Crystal record: InGa5N3As3 (Pmm2)

InGa5N3As3 was built from InGa5P3As3 (Pmm2; itself made from GaAs by substitution) by replacing P by N.

Structure relaxed by r2SCAN in the program VASP. Relaxed separately: PBEsol (VASP) and the machine-learned potential SevenNet-0.

Computing times, on virtual CPUs of a shared Intel Xeon server
Method | k-points | One run
r2SCAN (VASP) | 7×3×5 | 4 min on 2 CPUs
PBEsol (VASP) | 7×3×5 | 3.1 min on 1 CPU
MS1 (VASP) | 7×3×5 | 3.9 min on 2 CPUs
HSE06 (VASP) | 8×4×6 | 60 min on 16 CPUs
SevenNet-0 | n/a | under 1 s on 1 CPU
One run is the wall time to compute the 12-atom cell from scratch, at fixed geometry with those k-points, plus any analysis of its bands, orbitals and charges, which differs between methods. HSE06 (VASP) takes its exact exchange from every second k-point along each axis.

The hardness isn't simulated, but is estimated as 0.151 times the shear modulus, by Teter's empirical rule. In tests on known covalent crystals, that was typically within 20% of the measured hardness, and at times 50% off. It leaves out the hardening of real samples by alloying, dopants and other defects.

Property | Method and value
Formation energy (eV/atom) | r2SCAN gives −0.283, PBEsol gives −0.195, SevenNet-0 gives −0.111
Volume per atom (Å³) | r2SCAN gives 17.18, PBEsol gives 17.07, SevenNet-0 gives 18.34
Bulk modulus (GPa) | r2SCAN gives 103, PBEsol gives 98, SevenNet-0 gives 58
Vickers hardness estimate (GPa) | r2SCAN gives 8.9, PBEsol gives 8.1, SevenNet-0 gives 3.6

It has no band gap in r2SCAN. It has none in HSE06 either.

At 0 K, PBEsol finds no imaginary vibration at the zone centre.

The crystal is orthorhombic (Pmm2). Its primitive cell in fractional coordinates:
a, b, c = 3.641, 11.108, 5.098 Å; α, β, γ = 90°, 90°, 90°
N 0 0.1457 0.2537
N 0.5 0 0.6945
N 0 0.8543 0.2537
Ga 0 0.7028 0.0554
Ga 0.5 0.5 0.5508
Ga 0 0.2972 0.0554
Ga 0.5 0.1391 0.4562
Ga 0.5 0.8609 0.4562
As 0.5 0.6925 0.7585
As 0 0.5 0.2566
As 0.5 0.3075 0.7585
In 0 0 0.9505